Tetragonal Sc4Sb2PTe from first principles

This crystal was modelled from Sc4As3Se (Pm-3m) by replacing 33.3% of the As by P in an ordered pattern, then replacing As by Sb, then replacing Se by Te.

Method
Structure relaxed by r2SCAN in our DFT code. Relaxed separately: the hybrid HSE06 (our DFT code) and PBEsol (our DFT code).

Computing times, on virtual CPUs of a shared Intel Xeon server
Method | k-points | One run
r2SCAN (our DFT code) | 7×7×7 | 60 s on 1 CPU
r2SCAN (VASP) | 7×7×7 | not given
PBEsol (our DFT code) | 7×7×7 | 61 s on 1 CPU
r2SCAN+SOC (our DFT code) | 7×7×7 | 1.9 min on 2 CPUs
mBEEF (VASP) | 7×7×7 | not given
HSE06 (our DFT code) | 6×6×6 | 74 s on 6 CPUs
One run is the wall time to compute the 8-atom cell from scratch, at fixed geometry with those k-points, plus any analysis of its bands, orbitals and charges, which differs between methods.

The formation energy's elemental references include orthorhombic P. HSE06 tends to make a metal's bands too wide and its moments too large, so a GGA is often nearer to measurement. The density of states is a broadened average over interpolated bands, and can be 20% or more from the value at the Fermi level itself.

Structure
data_Sc4Sb2PTe
_symmetry_space_group_name_H-M 'P4/mmm'
_symmetry_Int_Tables_number 123
_cell_length_a 5.751
_cell_length_b 5.751
_cell_length_c 5.755
_cell_angle_alpha 90
_cell_angle_beta 90
_cell_angle_gamma 90
loop_
_atom_site_label
_atom_site_fract_x
_atom_site_fract_y
_atom_site_fract_z
Sc1 0 0 0
Sc2 0.5 0.5 0
Sc3 0 0.5 0.5
P1 0 0 0.5
Sb1 0 0.5 0
Te1 0.5 0.5 0.5

Stability
At 0 K, PBEsol finds no imaginary vibration at the zone centre.

Properties
Formation energy (eV/atom): r2SCAN gives −1.262, HSE06 gives −1.250, PBEsol gives −1.119
Volume per atom (Å³): r2SCAN gives 23.79, HSE06 gives 23.55, PBEsol gives 22.88
Bulk modulus (GPa): HSE06 gives 79, PBEsol gives 79
Density of states at E_F (states/eV per atom): r2SCAN gives 0.26, HSE06 gives 0.21, PBEsol gives 0.28
Shear modulus (GPa): HSE06 gives 49, PBEsol gives 45
Debye temperature from elasticity (K): HSE06 gives 355, PBEsol gives 340

It has no band gap in r2SCAN, and the states at the Fermi level are mainly Sc d. It has none in HSE06 either.